Relaxed structures: WMoP2I2

A uniaxial stress strained WMoP2I2 along [001]. Positive strain is tensile. Indices refer to the conventional cell of the ordered crystal (Pmc21). The atoms and the rest of the lattice relaxed, so that the only stress is the imposed one.

WMoP2I2 (Pmc21), unstable to distortion according to a learned potential, relaxed in rev-vdW-DF2 (VASP):
{"group": "Pmc2_1", "cell": {"a": 3.438, "b": 12.557, "c": 6.155}, "sites": [["I", "2a", 0, 0.4189, 0.1812], ["I", "2b", 0.5, 0.0819, 0.3184], ["Mo", "2a", 0, 0.2451, 0.4492], ["P", "2a", 0, 0.173, 0.8245], ["P", "2b", 0.5, 0.3278, 0.6772], ["W", "2b", 0.5, 0.2548, 0.0495]]}

WMoP2I2 (Pmc21), -1% uniaxial strain along [001], relaxed in r2SCAN+D3(BJ) (VASP):
{"group": "Pmc2_1", "cell": {"a": 3.447, "b": 12.729, "c": 6.119}, "sites": [["I", "2a", 0, 0.4162, 0.1842], ["I", "2b", 0.5, 0.084, 0.3139], ["Mo", "2a", 0, 0.2438, 0.4491], ["P", "2a", 0, 0.1786, 0.8255], ["P", "2b", 0.5, 0.3221, 0.6768], ["W", "2b", 0.5, 0.2557, 0.0505]]}

WMoP2I2 (Pmc21), -1% uniaxial strain along [001], relaxed in rev-vdW-DF2 (VASP):
{"group": "Pmc2_1", "cell": {"a": 3.449, "b": 12.598, "c": 6.094}, "sites": [["I", "2a", 0, 0.4189, 0.1788], ["I", "2b", 0.5, 0.0819, 0.3213], ["Mo", "2a", 0, 0.2453, 0.4491], ["P", "2a", 0, 0.1718, 0.8262], ["P", "2b", 0.5, 0.329, 0.6754], ["W", "2b", 0.5, 0.2545, 0.0492]]}

WMoP2I2 (Pmc21), +1% uniaxial strain along [001], relaxed in r2SCAN+D3(BJ) (VASP):
{"group": "Pmc2_1", "cell": {"a": 3.424, "b": 12.65, "c": 6.243}, "sites": [["I", "2a", 0, 0.4161, 0.1882], ["I", "2b", 0.5, 0.0844, 0.3092], ["Mo", "2a", 0, 0.2439, 0.4502], ["P", "2a", 0, 0.1804, 0.8224], ["P", "2b", 0.5, 0.3204, 0.6801], ["W", "2b", 0.5, 0.256, 0.0499]]}

WMoP2I2 (Pmc21), +1% uniaxial strain along [001], relaxed in rev-vdW-DF2 (VASP):
{"group": "Pmc2_1", "cell": {"a": 3.428, "b": 12.522, "c": 6.217}, "sites": [["I", "2a", 0, 0.4188, 0.1833], ["I", "2b", 0.5, 0.0818, 0.3158], ["Mo", "2a", 0, 0.2448, 0.4495], ["P", "2a", 0, 0.1741, 0.823], ["P", "2b", 0.5, 0.3265, 0.6788], ["W", "2b", 0.5, 0.2548, 0.0496]]}

WMoP2I2 (Pmc21), +2% uniaxial strain along [001], relaxed in r2SCAN+D3(BJ) (VASP):
{"group": "Pmc2_1", "cell": {"a": 3.415, "b": 12.615, "c": 6.305}, "sites": [["I", "2a", 0, 0.4158, 0.1893], ["I", "2b", 0.5, 0.0847, 0.3077], ["Mo", "2a", 0, 0.2441, 0.4511], ["P", "2a", 0, 0.1809, 0.8211], ["P", "2b", 0.5, 0.3197, 0.6815], ["W", "2b", 0.5, 0.2558, 0.0491]]}

WMoP2I2 (Pmc21), +2% uniaxial strain along [001], relaxed in rev-vdW-DF2 (VASP):
{"group": "Pmc2_1", "cell": {"a": 3.42, "b": 12.496, "c": 6.278}, "sites": [["I", "2a", 0, 0.4185, 0.1853], ["I", "2b", 0.5, 0.0821, 0.3134], ["Mo", "2a", 0, 0.2448, 0.45], ["P", "2a", 0, 0.1752, 0.8218], ["P", "2b", 0.5, 0.3252, 0.6802], ["W", "2b", 0.5, 0.2549, 0.0493]]}

WMoP2I2 (Pmc21), +2% uniaxial strain along [001], other dimensions held, relaxed in r2SCAN+D3(BJ) (VASP):
{"group": "Pmc2_1", "cell": {"a": 3.434, "b": 12.693, "c": 6.305}, "sites": [["I", "2a", 0, 0.4146, 0.1892], ["I", "2b", 0.5, 0.0857, 0.3079], ["Mo", "2a", 0, 0.2439, 0.4516], ["P", "2a", 0, 0.1816, 0.8217], ["P", "2b", 0.5, 0.3189, 0.681], ["W", "2b", 0.5, 0.2558, 0.0486]]}

WMoP2I2 (Pmc21), +2% uniaxial strain along [001], other dimensions held, relaxed in rev-vdW-DF2 (VASP):
{"group": "Pmc2_1", "cell": {"a": 3.438, "b": 12.554, "c": 6.278}, "sites": [["I", "2a", 0, 0.4176, 0.1851], ["I", "2b", 0.5, 0.0829, 0.3136], ["Mo", "2a", 0, 0.2448, 0.4503], ["P", "2a", 0, 0.1759, 0.8225], ["P", "2b", 0.5, 0.3244, 0.6795], ["W", "2b", 0.5, 0.2549, 0.0489]]}
